Relaxed structures: Y2Sc2In3N7

The amount of C in Y2Sc2In3N7 was varied, by putting it in place of one N atom (site 1 of 7) in cells of 28 and 14 atoms. In each cell the atoms and the lattice relaxed.

C substituting for N (site 1 of 7) in Y2Sc2In3N7 (Imm2), 7.14% C, spin-polarized, relaxed in r2SCAN:
28
Lattice="3.3237 4.7599 0 3.3237 -4.7598 0 -1.6619 -2.3799 -11.5036" pbc="T T T"
N 1.662 0 -11.483
N 0 -2.38 -9.759
N 3.324 -2.38 -9.759
In 0.013 0 -9.825
In 3.31 0 -9.825
C 1.662 -4.76 -8.277
Sc 1.663 -2.365 -8.209
N 1.662 0 -8.216
Sc 1.661 2.365 -8.209
N 0 -2.38 -6.521
N 3.324 -2.38 -6.523
Y 0.011 -0.003 -6.543
Y 3.313 0.003 -6.543
Sc 1.669 -2.392 -4.9
Sc 4.978 -2.368 -4.9
N 1.662 0 -4.9
N 4.986 0 -4.898
N 3.324 -2.38 -3.368
In 3.323 -4.76 -3.309
In 3.325 0.001 -3.309
N 3.324 2.38 -3.324
In 1.67 -2.38 -1.706
In 4.977 -2.38 -1.706
N 1.662 0 -1.709
N 4.986 0 -1.706
N 3.324 -2.38 -0.098
Y 3.324 -4.749 -0.01
Y 3.324 -0.011 -0.01

C substituting for N (site 1 of 7) in Y2Sc2In3N7 (Imm2), 7.14% C, spin-polarized, relaxed in PBEsol:
28
Lattice="3.3106 4.7384 0 3.3106 -4.7385 0 -1.6553 -2.3692 -11.4225" pbc="T T T"
N 1.655 0 -11.403
N 0 -2.369 -9.69
N 3.311 -2.369 -9.689
In 0.008 0 -9.746
In 3.303 0 -9.746
C 1.655 -4.738 -8.207
Sc 1.656 -2.355 -8.149
N 1.655 0 -8.146
Sc 1.654 2.355 -8.149
N 0 -2.369 -6.479
N 3.311 -2.369 -6.482
Y 0.01 -0.002 -6.502
Y 3.301 0.002 -6.502
Sc 1.662 -2.381 -4.87
Sc 4.96 -2.358 -4.87
N 1.655 0 -4.877
N 4.966 0 -4.875
N 3.311 -2.369 -3.356
In 3.309 -4.738 -3.288
In 3.312 -0.001 -3.288
N 3.311 2.369 -3.312
In 1.662 -2.369 -1.691
In 4.959 -2.37 -1.691
N 1.655 0 -1.692
N 4.966 0 -1.689
N 3.311 -2.369 -0.094
Y 3.31 -4.729 -0.006
Y 3.311 -0.01 -0.006

C substituting for N (site 1 of 7) in Y2Sc2In3N7 (Imm2), 14.3% C, spin-polarized, relaxed in r2SCAN:
14
Lattice="-3.32 0 0 0 4.795 0 1.66 -2.3975 -11.5208" pbc="T T T"
In 0 0 -9.865
N 0 2.398 -9.799
C -1.66 0 -8.265
Sc -1.66 2.398 -8.225
Y 0 0 -6.521
N 0 2.398 -6.516
N -1.66 0 -4.893
Sc -1.66 2.398 -4.909
In 0 0 -3.298
N 0 2.398 -3.347
N -1.66 0 -1.712
In -1.66 2.398 -1.714
N 0 2.398 -0.058
Y 0 0 -0.004

C substituting for N (site 1 of 7) in Y2Sc2In3N7 (Imm2), 14.3% C, spin-polarized, relaxed in PBEsol:
14
Lattice="-3.3032 0 0 0 4.7692 0 1.6516 -2.3846 -11.4523" pbc="T T T"
In 0 0 -9.793
N 0 2.385 -9.738
C -1.652 0 -8.207
Sc -1.652 2.385 -8.173
Y 0 0 -6.482
N 0 2.385 -6.484
N -1.652 0 -4.873
Sc -1.652 2.385 -4.882
In 0 0 -3.279
N 0 2.385 -3.344
N -1.652 0 -1.7
In -1.652 2.385 -1.699
N 0 2.385 -0.061
Y 0 0 0.001
